Relaxed structures: TiTa2W3

In TiTa2W3, every Ti atom was replaced by Nb, Mo or Hf. Each began in the structure of TiTa2W3, and the atoms and the lattice relaxed within its symmetry.

TiTa2W3 (Cmm2), relaxed in PBEsol (our DFT code):
{"group": "Cmm2", "cell": {"a": 3.175, "b": 4.534, "c": 13.627}, "sites": [["Ta", "2a", 0, 0, 0.6642], ["Ta", "2b", 0, 0.5, 0.8406], ["Ti", "2b", 0, 0.5, 0.4905], ["W", "2a", 0, 0, 0.0076], ["W", "2a", 0, 0, 0.3289], ["W", "2b", 0, 0.5, 0.1683]]}

TiTa2W3 (Cmm2), relaxed in optPBE-vdW (VASP):
{"group": "Cmm2", "cell": {"a": 3.213, "b": 4.592, "c": 13.802}, "sites": [["Ta", "2a", 0, 0, 0.664], ["Ta", "2b", 0, 0.5, 0.8408], ["Ti", "2b", 0, 0.5, 0.4903], ["W", "2a", 0, 0, 0.0077], ["W", "2a", 0, 0, 0.3288], ["W", "2b", 0, 0.5, 0.1683]]}

TiTa2W3 (Cmm2), relaxed in LDA (VASP):
{"group": "Cmm2", "cell": {"a": 3.162, "b": 4.509, "c": 13.511}, "sites": [["Ta", "2a", 0, 0, 0.6631], ["Ta", "2b", 0, 0.5, 0.8394], ["Ti", "2b", 0, 0.5, 0.4915], ["W", "2a", 0, 0, 0.0071], ["W", "2a", 0, 0, 0.3302], ["W", "2b", 0, 0.5, 0.1687]]}

TiTa2W3 (Cmm2), relaxed in r2SCAN+SOC (our DFT code):
{"group": "Cmm2", "cell": {"a": 3.193, "b": 4.568, "c": 13.725}, "sites": [["Ta", "2a", 0, 0, 0.665], ["Ta", "2b", 0, 0.5, 0.8414], ["Ti", "2b", 0, 0.5, 0.4901], ["W", "2a", 0, 0, 0.0078], ["W", "2a", 0, 0, 0.3279], ["W", "2b", 0, 0.5, 0.1679]]}

TiTa2W3 (Cmm2), relaxed in HSE06 (our DFT code):
{"group": "Cmm2", "cell": {"a": 3.182, "b": 4.574, "c": 13.719}, "sites": [["Ta", "2a", 0, 0, 0.6648], ["Ta", "2b", 0, 0.5, 0.8423], ["Ti", "2b", 0, 0.5, 0.4886], ["W", "2a", 0, 0, 0.0085], ["W", "2a", 0, 0, 0.3277], ["W", "2b", 0, 0.5, 0.1681]]}

TiTa2W3 (Cmm2), relaxed in HISS+SOC (our DFT code):
{"group": "Cmm2", "cell": {"a": 3.196, "b": 4.565, "c": 13.69}, "sites": [["Ta", "2a", 0, 0, 0.6644], ["Ta", "2b", 0, 0.5, 0.8416], ["Ti", "2b", 0, 0.5, 0.4903], ["W", "2a", 0, 0, 0.0081], ["W", "2a", 0, 0, 0.3276], ["W", "2b", 0, 0.5, 0.1679]]}

TiTa2W3 (Cmm2), relaxed in optB88-vdW (CP2K):
{"group": "Cmm2", "cell": {"a": 3.205, "b": 4.576, "c": 13.75}, "sites": [["Ta", "2a", 0, 0, 0.6642], ["Ta", "2b", 0, 0.5, 0.8407], ["Ti", "2b", 0, 0.5, 0.4904], ["W", "2a", 0, 0, 0.0077], ["W", "2a", 0, 0, 0.3288], ["W", "2b", 0, 0.5, 0.1683]]}

NbTa2W3 (Cmm2), relaxed in r2SCAN (our DFT code):
{"group": "Cmm2", "cell": {"a": 3.213, "b": 4.574, "c": 13.761}, "sites": [["Nb", "2b", 0, 0.5, 0.492], ["Ta", "2a", 0, 0, 0.6678], ["Ta", "2b", 0, 0.5, 0.8414], ["W", "2a", 0, 0, 0.0071], ["W", "2a", 0, 0, 0.3253], ["W", "2b", 0, 0.5, 0.1664]]}

NbTa2W3 (Cmm2), relaxed in optPBE-vdW (VASP):
{"group": "Cmm2", "cell": {"a": 3.232, "b": 4.604, "c": 13.846}, "sites": [["Nb", "2b", 0, 0.5, 0.4922], ["Ta", "2a", 0, 0, 0.6673], ["Ta", "2b", 0, 0.5, 0.8411], ["W", "2a", 0, 0, 0.0069], ["W", "2a", 0, 0, 0.326], ["W", "2b", 0, 0.5, 0.1666]]}

NbTa2W3 (Cmm2), relaxed in LDA (VASP):
{"group": "Cmm2", "cell": {"a": 3.177, "b": 4.523, "c": 13.599}, "sites": [["Nb", "2b", 0, 0.5, 0.4928], ["Ta", "2a", 0, 0, 0.6671], ["Ta", "2b", 0, 0.5, 0.8405], ["W", "2a", 0, 0, 0.0064], ["W", "2a", 0, 0, 0.3266], ["W", "2b", 0, 0.5, 0.1666]]}

NbTa2W3 (Cmm2), relaxed in r2SCAN+SOC (our DFT code):
{"group": "Cmm2", "cell": {"a": 3.215, "b": 4.573, "c": 13.76}, "sites": [["Nb", "2b", 0, 0.5, 0.4922], ["Ta", "2a", 0, 0, 0.6679], ["Ta", "2b", 0, 0.5, 0.8412], ["W", "2a", 0, 0, 0.007], ["W", "2a", 0, 0, 0.3253], ["W", "2b", 0, 0.5, 0.1664]]}

NbTa2W3 (Cmm2), relaxed in HSE06 (our DFT code):
{"group": "Cmm2", "cell": {"a": 3.199, "b": 4.585, "c": 13.732}, "sites": [["Nb", "2b", 0, 0.5, 0.4916], ["Ta", "2a", 0, 0, 0.6674], ["Ta", "2b", 0, 0.5, 0.8414], ["W", "2a", 0, 0, 0.0074], ["W", "2a", 0, 0, 0.3256], ["W", "2b", 0, 0.5, 0.1667]]}

NbTa2W3 (Cmm2), relaxed in HISS+SOC (our DFT code):
{"group": "Cmm2", "cell": {"a": 3.194, "b": 4.603, "c": 13.71}, "sites": [["Nb", "2b", 0, 0.5, 0.4916], ["Ta", "2a", 0, 0, 0.6672], ["Ta", "2b", 0, 0.5, 0.8415], ["W", "2a", 0, 0, 0.0076], ["W", "2a", 0, 0, 0.3254], ["W", "2b", 0, 0.5, 0.1667]]}

MoTa2W3 (Cmm2), relaxed in r2SCAN (our DFT code):
{"group": "Cmm2", "cell": {"a": 3.19, "b": 4.57, "c": 13.563}, "sites": [["Mo", "2b", 0, 0.5, 0.4935], ["Ta", "2a", 0, 0, 0.6605], ["Ta", "2b", 0, 0.5, 0.8381], ["W", "2a", 0, 0, 0.0067], ["W", "2a", 0, 0, 0.3319], ["W", "2b", 0, 0.5, 0.1693]]}

MoTa2W3 (Cmm2), relaxed in optPBE-vdW (VASP):
{"group": "Cmm2", "cell": {"a": 3.211, "b": 4.601, "c": 13.657}, "sites": [["Mo", "2b", 0, 0.5, 0.4937], ["Ta", "2a", 0, 0, 0.6606], ["Ta", "2b", 0, 0.5, 0.8378], ["W", "2a", 0, 0, 0.0064], ["W", "2a", 0, 0, 0.3322], ["W", "2b", 0, 0.5, 0.1692]]}

MoTa2W3 (Cmm2), relaxed in LDA (VASP):
{"group": "Cmm2", "cell": {"a": 3.158, "b": 4.518, "c": 13.432}, "sites": [["Mo", "2b", 0, 0.5, 0.4942], ["Ta", "2a", 0, 0, 0.6608], ["Ta", "2b", 0, 0.5, 0.8375], ["W", "2a", 0, 0, 0.006], ["W", "2a", 0, 0, 0.3325], ["W", "2b", 0, 0.5, 0.1691]]}

MoTa2W3 (Cmm2), relaxed in r2SCAN+SOC (our DFT code):
{"group": "Cmm2", "cell": {"a": 3.19, "b": 4.569, "c": 13.563}, "sites": [["Mo", "2b", 0, 0.5, 0.4937], ["Ta", "2a", 0, 0, 0.6604], ["Ta", "2b", 0, 0.5, 0.8379], ["W", "2a", 0, 0, 0.0066], ["W", "2a", 0, 0, 0.332], ["W", "2b", 0, 0.5, 0.1693]]}

MoTa2W3 (Cmm2), relaxed in HSE06 (our DFT code):
{"group": "Cmm2", "cell": {"a": 3.184, "b": 4.573, "c": 13.508}, "sites": [["Mo", "2b", 0, 0.5, 0.4932], ["Ta", "2a", 0, 0, 0.6596], ["Ta", "2b", 0, 0.5, 0.838], ["W", "2a", 0, 0, 0.0071], ["W", "2a", 0, 0, 0.3323], ["W", "2b", 0, 0.5, 0.1697]]}

MoTa2W3 (Cmm2), relaxed in HISS+SOC (our DFT code):
{"group": "Cmm2", "cell": {"a": 3.19, "b": 4.563, "c": 13.492}, "sites": [["Mo", "2b", 0, 0.5, 0.4935], ["Ta", "2a", 0, 0, 0.6598], ["Ta", "2b", 0, 0.5, 0.8373], ["W", "2a", 0, 0, 0.0069], ["W", "2a", 0, 0, 0.3327], ["W", "2b", 0, 0.5, 0.1697]]}

MoTa2W3 (Cmm2), relaxed in optB88-vdW (CP2K):
{"group": "Cmm2", "cell": {"a": 3.204, "b": 4.585, "c": 13.625}, "sites": [["Mo", "2b", 0, 0.5, 0.4938], ["Ta", "2a", 0, 0, 0.6611], ["Ta", "2b", 0, 0.5, 0.8381], ["W", "2a", 0, 0, 0.0064], ["W", "2a", 0, 0, 0.3316], ["W", "2b", 0, 0.5, 0.1689]]}

HfTa2W3 (Cmm2), relaxed in PBEsol (our DFT code):
{"group": "Cmm2", "cell": {"a": 3.196, "b": 4.609, "c": 13.854}, "sites": [["Hf", "2b", 0, 0.5, 0.4907], ["Ta", "2a", 0, 0, 0.674], ["Ta", "2b", 0, 0.5, 0.8449], ["W", "2a", 0, 0, 0.007], ["W", "2a", 0, 0, 0.3197], ["W", "2b", 0, 0.5, 0.1637]]}

HfTa2W3 (Cmm2), relaxed in optPBE-vdW (VASP):
{"group": "Cmm2", "cell": {"a": 3.238, "b": 4.673, "c": 14.022}, "sites": [["Hf", "2b", 0, 0.5, 0.4905], ["Ta", "2a", 0, 0, 0.6739], ["Ta", "2b", 0, 0.5, 0.8452], ["W", "2a", 0, 0, 0.0072], ["W", "2a", 0, 0, 0.3196], ["W", "2b", 0, 0.5, 0.1637]]}

HfTa2W3 (Cmm2), relaxed in LDA (VASP):
{"group": "Cmm2", "cell": {"a": 3.181, "b": 4.577, "c": 13.76}, "sites": [["Hf", "2b", 0, 0.5, 0.4914], ["Ta", "2a", 0, 0, 0.6733], ["Ta", "2b", 0, 0.5, 0.844], ["W", "2a", 0, 0, 0.0067], ["W", "2a", 0, 0, 0.3206], ["W", "2b", 0, 0.5, 0.164]]}

HfTa2W3 (Cmm2), relaxed in r2SCAN+SOC (our DFT code):
{"group": "Cmm2", "cell": {"a": 3.219, "b": 4.642, "c": 13.936}, "sites": [["Hf", "2b", 0, 0.5, 0.4901], ["Ta", "2a", 0, 0, 0.6744], ["Ta", "2b", 0, 0.5, 0.8455], ["W", "2a", 0, 0, 0.0073], ["W", "2a", 0, 0, 0.3191], ["W", "2b", 0, 0.5, 0.1636]]}

HfTa2W3 (Cmm2), relaxed in HSE06 (our DFT code):
{"group": "Cmm2", "cell": {"a": 3.221, "b": 4.649, "c": 13.928}, "sites": [["Hf", "2b", 0, 0.5, 0.4891], ["Ta", "2a", 0, 0, 0.675], ["Ta", "2b", 0, 0.5, 0.8463], ["W", "2a", 0, 0, 0.0078], ["W", "2a", 0, 0, 0.3182], ["W", "2b", 0, 0.5, 0.1635]]}

HfTa2W3 (Cmm2), relaxed in HISS+SOC (our DFT code):
{"group": "Cmm2", "cell": {"a": 3.227, "b": 4.646, "c": 13.917}, "sites": [["Hf", "2b", 0, 0.5, 0.4893], ["Ta", "2a", 0, 0, 0.6755], ["Ta", "2b", 0, 0.5, 0.8458], ["W", "2a", 0, 0, 0.0077], ["W", "2a", 0, 0, 0.3182], ["W", "2b", 0, 0.5, 0.1634]]}

HfTa2W3 (Cmm2), held on the lattice of TiTa2W3, relaxed in r2SCAN (our DFT code):
{"group": "Cmm2", "cell": {"a": 3.192, "b": 4.566, "c": 13.729}, "sites": [["Hf", "2b", 0, 0.5, 0.4916], ["Ta", "2a", 0, 0, 0.673], ["Ta", "2b", 0, 0.5, 0.844], ["W", "2a", 0, 0, 0.0067], ["W", "2a", 0, 0, 0.3207], ["W", "2b", 0, 0.5, 0.164]]}

HfTa2W3 (Cmm2), held on the lattice of TiTa2W3, relaxed in PBEsol (our DFT code):
{"group": "Cmm2", "cell": {"a": 3.175, "b": 4.534, "c": 13.626}, "sites": [["Hf", "2b", 0, 0.5, 0.4925], ["Ta", "2a", 0, 0, 0.6726], ["Ta", "2b", 0, 0.5, 0.843], ["W", "2a", 0, 0, 0.0062], ["W", "2a", 0, 0, 0.3215], ["W", "2b", 0, 0.5, 0.1641]]}

HfTa2W3 (Cmm2), held on the lattice of TiTa2W3, relaxed in optPBE-vdW (VASP):
{"group": "Cmm2", "cell": {"a": 3.213, "b": 4.592, "c": 13.802}, "sites": [["Hf", "2b", 0, 0.5, 0.4922], ["Ta", "2a", 0, 0, 0.6726], ["Ta", "2b", 0, 0.5, 0.8434], ["W", "2a", 0, 0, 0.0064], ["W", "2a", 0, 0, 0.3213], ["W", "2b", 0, 0.5, 0.1641]]}

HfTa2W3 (Cmm2), held on the lattice of TiTa2W3, relaxed in LDA (VASP):
{"group": "Cmm2", "cell": {"a": 3.161, "b": 4.509, "c": 13.511}, "sites": [["Hf", "2b", 0, 0.5, 0.4933], ["Ta", "2a", 0, 0, 0.6719], ["Ta", "2b", 0, 0.5, 0.842], ["W", "2a", 0, 0, 0.0058], ["W", "2a", 0, 0, 0.3225], ["W", "2b", 0, 0.5, 0.1644]]}

HfTa2W3 (Cmm2), held on the lattice of TiTa2W3, relaxed in r2SCAN+SOC (our DFT code):
{"group": "Cmm2", "cell": {"a": 3.193, "b": 4.569, "c": 13.725}, "sites": [["Hf", "2b", 0, 0.5, 0.4917], ["Ta", "2a", 0, 0, 0.6731], ["Ta", "2b", 0, 0.5, 0.844], ["W", "2a", 0, 0, 0.0066], ["W", "2a", 0, 0, 0.3207], ["W", "2b", 0, 0.5, 0.164]]}

HfTa2W3 (Cmm2), held on the lattice of TiTa2W3, relaxed in HSE06 (our DFT code):
{"group": "Cmm2", "cell": {"a": 3.182, "b": 4.574, "c": 13.72}, "sites": [["Hf", "2b", 0, 0.5, 0.491], ["Ta", "2a", 0, 0, 0.6734], ["Ta", "2b", 0, 0.5, 0.8448], ["W", "2a", 0, 0, 0.007], ["W", "2a", 0, 0, 0.3199], ["W", "2b", 0, 0.5, 0.1638]]}

HfTa2W3 (Cmm2), held on the lattice of TiTa2W3, relaxed in HISS+SOC (our DFT code):
{"group": "Cmm2", "cell": {"a": 3.196, "b": 4.564, "c": 13.691}, "sites": [["Hf", "2b", 0, 0.5, 0.491], ["Ta", "2a", 0, 0, 0.6744], ["Ta", "2b", 0, 0.5, 0.8442], ["W", "2a", 0, 0, 0.0069], ["W", "2a", 0, 0, 0.3198], ["W", "2b", 0, 0.5, 0.1637]]}
